Relaxed structures: MgPbS2

In MgPbS2, every Mg atom was replaced by Zn or Cd. Each began in the structure of MgPbS2, and the atoms and the lattice relaxed within its symmetry.

MgPbS2 (Pmmn), relaxed in LDA (SIESTA):
{"group": "Pmmn", "origin": 2, "cell": {"a": 3.838, "b": 5.669, "c": 7.92}, "sites": [["Mg", "2a", 0.25, 0.25, 0.3856], ["Pb", "2a", 0.25, 0.25, 0.8719], ["S", "2b", 0.25, 0.75, 0.3965], ["S", "2b", 0.25, 0.75, 0.8332]]}

ZnPbS2 (Pmmn), unstable to distortion according to a learned potential, relaxed in LDA (SIESTA):
{"group": "Pmmn", "origin": 2, "cell": {"a": 3.71, "b": 5.633, "c": 7.825}, "sites": [["Pb", "2a", 0.25, 0.25, 0.8687], ["S", "2b", 0.25, 0.75, 0.4036], ["S", "2b", 0.25, 0.75, 0.8198], ["Zn", "2a", 0.25, 0.25, 0.3879]]}

CdPbS2 (Pmmn), relaxed in PBEsol (VASP):
{"group": "Pmmn", "origin": 2, "cell": {"a": 3.952, "b": 5.781, "c": 7.961}, "sites": [["Cd", "2a", 0.25, 0.25, 0.38], ["Pb", "2a", 0.25, 0.25, 0.8688], ["S", "2b", 0.25, 0.75, 0.3937], ["S", "2b", 0.25, 0.75, 0.8486]]}

CdPbS2 (Pmmn), relaxed in LDA (SIESTA):
{"group": "Pmmn", "origin": 2, "cell": {"a": 3.931, "b": 5.734, "c": 7.916}, "sites": [["Cd", "2a", 0.25, 0.25, 0.3803], ["Pb", "2a", 0.25, 0.25, 0.8696], ["S", "2b", 0.25, 0.75, 0.3956], ["S", "2b", 0.25, 0.75, 0.847]]}

CdPbS2 (Pmmn), held on the lattice of MgPbS2, relaxed in PBEsol (VASP):
{"group": "Pmmn", "origin": 2, "cell": {"a": 3.84, "b": 5.691, "c": 7.958}, "sites": [["Cd", "2a", 0.25, 0.25, 0.3802], ["Pb", "2a", 0.25, 0.25, 0.87], ["S", "2b", 0.25, 0.75, 0.3932], ["S", "2b", 0.25, 0.75, 0.8487]]}

CdPbS2 (Pmmn), held on the lattice of MgPbS2, relaxed in LDA (SIESTA):
{"group": "Pmmn", "origin": 2, "cell": {"a": 3.837, "b": 5.669, "c": 7.92}, "sites": [["Cd", "2a", 0.25, 0.25, 0.3808], ["Pb", "2a", 0.25, 0.25, 0.8706], ["S", "2b", 0.25, 0.75, 0.3948], ["S", "2b", 0.25, 0.75, 0.8466]]}
